Fe2Co4ZnSi (R-3m)

The starting structure is that of Co2FeAl (Fm-3m), with Al replaced by equal parts of Zn and Si in one ordered arrangement.

How was it computed?
The geometry is from PBEsol (VASP, 450 eV cutoff) under symmetry constraints. Values from the machine-learned potential PET-OMat-S follow a separate relaxation.

Computing times, on virtual CPUs of a shared server
Method | k-points | One run
PBEsol (VASP) | 11×11×11 | 3.1 min on 6 CPUs
r2SCAN (VASP) | 11×11×11 | 7.1 min on 16 CPUs
PET-OMat-S | n/a | under 1 s on 1 CPU
One run is the wall time to compute the 8-atom cell from scratch, at fixed geometry with those k-points, plus any analysis of its bands, orbitals and charges, which differs between methods.

The density of states is a broadened average over interpolated bands, and can be 20% or more from the value at the Fermi level itself. The orbitals' densities at the program's own Fermi level add up to more than the PBEsol density of states. Two such values in three are over 10% too low, and some by half. The spins were started parallel, and another order may lie lower.

What does the calculation predict?
Property | PBEsol | PET-OMat-S
Formation energy (eV/atom) | −0.271 | −0.251
Spin moment per atom (μB) | 1.25 | n/a
Volume per atom (Å³) | 10.84 | 11.31
Bulk modulus (GPa) | n/a | 203
Density of states at E_F (states/eV per atom) | 0.31 | n/a

It has no band gap in PBEsol, and the states at the Fermi level are mainly Co d and Fe d.

What is known of its stability?
At 0 K, PET-OMat-S finds no imaginary vibration in a supercell of 64 atoms.

Where are the atoms?
data_Fe2Co4ZnSi
_symmetry_space_group_name_H-M 'R-3m'
_symmetry_Int_Tables_number 166
_cell_length_a 3.942
_cell_length_b 3.942
_cell_length_c 19.325
_cell_angle_alpha 90
_cell_angle_beta 90
_cell_angle_gamma 120
loop_
_atom_site_label
_atom_site_fract_x
_atom_site_fract_y
_atom_site_fract_z
Si1 0 0 0.5
Fe1 0 0 0.2521
Co1 0 0 0.3789
Co2 0 0 0.1284
Zn1 0 0 0